Relaxed structures: ScHfZrTi5

In ScHfZrTi5, every Zr atom was replaced by Y, Nb or Lu. Each began in the structure of ScHfZrTi5, and the atoms and the lattice relaxed within its symmetry.

ScHfYTi5 (Amm2), relaxed in PBEsol (GPAW):
{"group": "Amm2", "cell": {"a": 4.746, "b": 6.179, "c": 10.633}, "sites": [["Hf", "2a", 0, 0, 0.5003], ["Sc", "2a", 0, 0, 0.0058], ["Ti", "2b", 0.5, 0, 0.3281], ["Ti", "4d", 0, 0.2287, 0.2455], ["Ti", "4e", 0.5, 0.247, 0.0885], ["Y", "2b", 0.5, 0, 0.8283]]}

ScHfTi5Nb (Amm2), relaxed in PBEsol (GPAW):
{"group": "Amm2", "cell": {"a": 4.636, "b": 6.16, "c": 10.119}, "sites": [["Hf", "2a", 0, 0, 0.5187], ["Nb", "2b", 0.5, 0, 0.8041], ["Sc", "2a", 0, 0, 0.9969], ["Ti", "2b", 0.5, 0, 0.3313], ["Ti", "4d", 0, 0.2325, 0.2577], ["Ti", "4e", 0.5, 0.2422, 0.0821]]}

ScHfLuTi5 (Amm2), relaxed in PBEsol (GPAW):
{"group": "Amm2", "cell": {"a": 4.727, "b": 6.132, "c": 10.571}, "sites": [["Hf", "2a", 0, 0, 0.4998], ["Lu", "2b", 0.5, 0, 0.8287], ["Sc", "2a", 0, 0, 0.0049], ["Ti", "2b", 0.5, 0, 0.3285], ["Ti", "4d", 0, 0.2325, 0.2464], ["Ti", "4e", 0.5, 0.249, 0.088]]}

ScHfYTi5 (Amm2), held on the lattice of ScHfZrTi5, relaxed in r2SCAN (VASP):
{"group": "Amm2", "cell": {"a": 4.774, "b": 6.147, "c": 10.61}, "sites": [["Hf", "2a", 0, 0, 0.5], ["Sc", "2a", 0, 0, 0.0054], ["Ti", "2b", 0.5, 0, 0.3283], ["Ti", "4d", 0, 0.2307, 0.2455], ["Ti", "4e", 0.5, 0.2469, 0.0885], ["Y", "2b", 0.5, 0, 0.8288]]}

ScHfYTi5 (Amm2), held on the lattice of ScHfZrTi5, relaxed in PBEsol (GPAW):
{"group": "Amm2", "cell": {"a": 4.725, "b": 6.06, "c": 10.456}, "sites": [["Hf", "2a", 0, 0, 0.5003], ["Sc", "2a", 0, 0, 0.005], ["Ti", "2b", 0.5, 0, 0.3291], ["Ti", "4d", 0, 0.2302, 0.2455], ["Ti", "4e", 0.5, 0.2473, 0.0883], ["Y", "2b", 0.5, 0, 0.8287]]}
